Relaxed structures: MgPb3S3Se

Biaxial strain was applied to MgPb3S3Se in the (0001) plane. Positive strain is tensile. The atoms and the rest of the lattice relaxed, so that the only stress is the imposed one.

MgPb3S3Se (R3m), relaxed in PBEsol (VASP):
{"group": "R3m", "cell": {"a": 4.071, "c": 40.563}, "sites": [["Mg", "3a", 0, 0, 0.8742], ["Pb", "3a", 0, 0, 0.1301], ["Pb", "3a", 0, 0, 0.3775], ["Pb", "3a", 0, 0, 0.6183], ["S", "3a", 0, 0, 0.2405], ["S", "3a", 0, 0, 0.5078], ["S", "3a", 0, 0, 0.7538], ["Se", "3a", 0, 0, 0.9978]]}

MgPb3S3Se (R3m), relaxed in AM05 (Quantum ESPRESSO):
{"group": "R3m", "cell": {"a": 4.084, "c": 40.668}, "sites": [["Mg", "3a", 0, 0, 0.8743], ["Pb", "3a", 0, 0, 0.13], ["Pb", "3a", 0, 0, 0.3774], ["Pb", "3a", 0, 0, 0.6184], ["S", "3a", 0, 0, 0.2407], ["S", "3a", 0, 0, 0.5077], ["S", "3a", 0, 0, 0.7537], ["Se", "3a", 0, 0, 0.9978]]}

MgPb3S3Se (R3m), relaxed in BLYP (SIESTA):
{"group": "R3m", "cell": {"a": 4.242, "c": 42.261}, "sites": [["Mg", "3a", 0, 0, 0.1257], ["Pb", "3a", 0, 0, 0.3816], ["Pb", "3a", 0, 0, 0.6227], ["Pb", "3a", 0, 0, 0.8698], ["S", "3a", 0, 0, 0.2463], ["S", "3a", 0, 0, 0.4918], ["S", "3a", 0, 0, 0.7597], ["Se", "3a", 0, 0, 0.0023]]}

MgPb3S3Se (R3m), +1.5% biaxial strain in the (0001) plane, relaxed in r2SCAN (VASP):
{"group": "R3m", "cell": {"a": 4.166, "c": 40.545}, "sites": [["Mg", "3a", 0, 0, 0.1257], ["Pb", "3a", 0, 0, 0.3817], ["Pb", "3a", 0, 0, 0.6226], ["Pb", "3a", 0, 0, 0.8699], ["S", "3a", 0, 0, 0.2463], ["S", "3a", 0, 0, 0.4922], ["S", "3a", 0, 0, 0.7594], ["Se", "3a", 0, 0, 0.0023]]}

MgPb3S3Se (R3m), +1.5% biaxial strain in the (0001) plane, relaxed in PBEsol (VASP):
{"group": "R3m", "cell": {"a": 4.132, "c": 39.954}, "sites": [["Mg", "3a", 0, 0, 0.1258], ["Pb", "3a", 0, 0, 0.3817], ["Pb", "3a", 0, 0, 0.6225], ["Pb", "3a", 0, 0, 0.8699], ["S", "3a", 0, 0, 0.2462], ["S", "3a", 0, 0, 0.4922], ["S", "3a", 0, 0, 0.7594], ["Se", "3a", 0, 0, 0.0022]]}

MgPb3S3Se (R3m), +1.5% biaxial strain in the (0001) plane, relaxed in AM05 (Quantum ESPRESSO):
{"group": "R3m", "cell": {"a": 4.145, "c": 40.078}, "sites": [["Mg", "3a", 0, 0, 0.1258], ["Pb", "3a", 0, 0, 0.3816], ["Pb", "3a", 0, 0, 0.6226], ["Pb", "3a", 0, 0, 0.87], ["S", "3a", 0, 0, 0.2463], ["S", "3a", 0, 0, 0.4923], ["S", "3a", 0, 0, 0.7592], ["Se", "3a", 0, 0, 0.0022]]}

MgPb3S3Se (R3m), +1.5% biaxial strain in the (0001) plane, relaxed in BLYP (SIESTA):
{"group": "R3m", "cell": {"a": 4.306, "c": 41.756}, "sites": [["Mg", "3a", 0, 0, 0.8743], ["Pb", "3a", 0, 0, 0.1301], ["Pb", "3a", 0, 0, 0.3773], ["Pb", "3a", 0, 0, 0.6184], ["S", "3a", 0, 0, 0.2404], ["S", "3a", 0, 0, 0.5081], ["S", "3a", 0, 0, 0.7536], ["Se", "3a", 0, 0, 0.9977]]}

MgPb3S3Se (R3m), +3% biaxial strain in the (0001) plane, relaxed in r2SCAN (VASP):
{"group": "R3m", "cell": {"a": 4.228, "c": 39.967}, "sites": [["Mg", "3a", 0, 0, 0.1257], ["Pb", "3a", 0, 0, 0.3816], ["Pb", "3a", 0, 0, 0.6226], ["Pb", "3a", 0, 0, 0.8699], ["S", "3a", 0, 0, 0.2463], ["S", "3a", 0, 0, 0.4922], ["S", "3a", 0, 0, 0.7594], ["Se", "3a", 0, 0, 0.0022]]}

MgPb3S3Se (R3m), +3% biaxial strain in the (0001) plane, relaxed in PBEsol (VASP):
{"group": "R3m", "cell": {"a": 4.193, "c": 39.329}, "sites": [["Mg", "3a", 0, 0, 0.1258], ["Pb", "3a", 0, 0, 0.3817], ["Pb", "3a", 0, 0, 0.6224], ["Pb", "3a", 0, 0, 0.8699], ["S", "3a", 0, 0, 0.2462], ["S", "3a", 0, 0, 0.4922], ["S", "3a", 0, 0, 0.7595], ["Se", "3a", 0, 0, 0.0022]]}

MgPb3S3Se (R3m), +3% biaxial strain in the (0001) plane, relaxed in AM05 (Quantum ESPRESSO):
{"group": "R3m", "cell": {"a": 4.206, "c": 39.476}, "sites": [["Mg", "3a", 0, 0, 0.8743], ["Pb", "3a", 0, 0, 0.13], ["Pb", "3a", 0, 0, 0.3774], ["Pb", "3a", 0, 0, 0.6184], ["S", "3a", 0, 0, 0.2408], ["S", "3a", 0, 0, 0.5076], ["S", "3a", 0, 0, 0.7537], ["Se", "3a", 0, 0, 0.9978]]}

MgPb3S3Se (R3m), +3% biaxial strain in the (0001) plane, relaxed in BLYP (SIESTA):
{"group": "R3m", "cell": {"a": 4.369, "c": 41.248}, "sites": [["Mg", "3a", 0, 0, 0.1256], ["Pb", "3a", 0, 0, 0.3816], ["Pb", "3a", 0, 0, 0.6226], ["Pb", "3a", 0, 0, 0.8699], ["S", "3a", 0, 0, 0.2464], ["S", "3a", 0, 0, 0.492], ["S", "3a", 0, 0, 0.7596], ["Se", "3a", 0, 0, 0.0023]]}

MgPb3S3Se (R3m), +4.5% biaxial strain in the (0001) plane, relaxed in r2SCAN (VASP):
{"group": "R3m", "cell": {"a": 4.289, "c": 39.375}, "sites": [["Mg", "3a", 0, 0, 0.1258], ["Pb", "3a", 0, 0, 0.3817], ["Pb", "3a", 0, 0, 0.6225], ["Pb", "3a", 0, 0, 0.8699], ["S", "3a", 0, 0, 0.2463], ["S", "3a", 0, 0, 0.4923], ["S", "3a", 0, 0, 0.7593], ["Se", "3a", 0, 0, 0.0022]]}

MgPb3S3Se (R3m), +4.5% biaxial strain in the (0001) plane, relaxed in PBEsol (VASP):
{"group": "R3m", "cell": {"a": 4.254, "c": 38.668}, "sites": [["Mg", "3a", 0, 0, 0.8743], ["Pb", "3a", 0, 0, 0.1302], ["Pb", "3a", 0, 0, 0.3777], ["Pb", "3a", 0, 0, 0.6183], ["S", "3a", 0, 0, 0.2404], ["S", "3a", 0, 0, 0.5077], ["S", "3a", 0, 0, 0.7538], ["Se", "3a", 0, 0, 0.9976]]}

MgPb3S3Se (R3m), +4.5% biaxial strain in the (0001) plane, relaxed in AM05 (Quantum ESPRESSO):
{"group": "R3m", "cell": {"a": 4.267, "c": 38.858}, "sites": [["Mg", "3a", 0, 0, 0.1257], ["Pb", "3a", 0, 0, 0.3816], ["Pb", "3a", 0, 0, 0.6225], ["Pb", "3a", 0, 0, 0.87], ["S", "3a", 0, 0, 0.2463], ["S", "3a", 0, 0, 0.4924], ["S", "3a", 0, 0, 0.7593], ["Se", "3a", 0, 0, 0.0022]]}

MgPb3S3Se (R3m), +4.5% biaxial strain in the (0001) plane, relaxed in BLYP (SIESTA):
{"group": "R3m", "cell": {"a": 4.433, "c": 40.727}, "sites": [["Mg", "3a", 0, 0, 0.8743], ["Pb", "3a", 0, 0, 0.13], ["Pb", "3a", 0, 0, 0.3774], ["Pb", "3a", 0, 0, 0.6184], ["S", "3a", 0, 0, 0.2405], ["S", "3a", 0, 0, 0.5079], ["S", "3a", 0, 0, 0.7536], ["Se", "3a", 0, 0, 0.9977]]}

MgPb3S3Se (R3m), +4.5% biaxial strain in the (0001) plane, other dimensions held, relaxed in r2SCAN (VASP):
{"group": "R3m", "cell": {"a": 4.289, "c": 41.112}, "sites": [["Mg", "3a", 0, 0, 0.1254], ["Pb", "3a", 0, 0, 0.3812], ["Pb", "3a", 0, 0, 0.6225], ["Pb", "3a", 0, 0, 0.87], ["S", "3a", 0, 0, 0.2466], ["S", "3a", 0, 0, 0.4928], ["S", "3a", 0, 0, 0.7593], ["Se", "3a", 0, 0, 0.0023]]}

MgPb3S3Se (R3m), +4.5% biaxial strain in the (0001) plane, other dimensions held, relaxed in PBEsol (VASP):
{"group": "R3m", "cell": {"a": 4.254, "c": 40.565}, "sites": [["Mg", "3a", 0, 0, 0.8743], ["Pb", "3a", 0, 0, 0.1298], ["Pb", "3a", 0, 0, 0.3775], ["Pb", "3a", 0, 0, 0.6186], ["S", "3a", 0, 0, 0.241], ["S", "3a", 0, 0, 0.5074], ["S", "3a", 0, 0, 0.7536], ["Se", "3a", 0, 0, 0.9979]]}

MgPb3S3Se (R3m), +4.5% biaxial strain in the (0001) plane, other dimensions held, relaxed in AM05 (Quantum ESPRESSO):
{"group": "R3m", "cell": {"a": 4.267, "c": 40.666}, "sites": [["Mg", "3a", 0, 0, 0.1256], ["Pb", "3a", 0, 0, 0.3811], ["Pb", "3a", 0, 0, 0.6225], ["Pb", "3a", 0, 0, 0.8702], ["S", "3a", 0, 0, 0.2466], ["S", "3a", 0, 0, 0.4929], ["S", "3a", 0, 0, 0.7589], ["Se", "3a", 0, 0, 0.0021]]}

MgPb3S3Se (R3m), +4.5% biaxial strain in the (0001) plane, other dimensions held, relaxed in BLYP (SIESTA):
{"group": "R3m", "cell": {"a": 4.433, "c": 42.26}, "sites": [["Mg", "3a", 0, 0, 0.8791], ["Pb", "3a", 0, 0, 0.133], ["Pb", "3a", 0, 0, 0.3804], ["Pb", "3a", 0, 0, 0.6218], ["S", "3a", 0, 0, 0.2366], ["S", "3a", 0, 0, 0.5038], ["S", "3a", 0, 0, 0.7503], ["Se", "3a", 0, 0, 0.995]]}
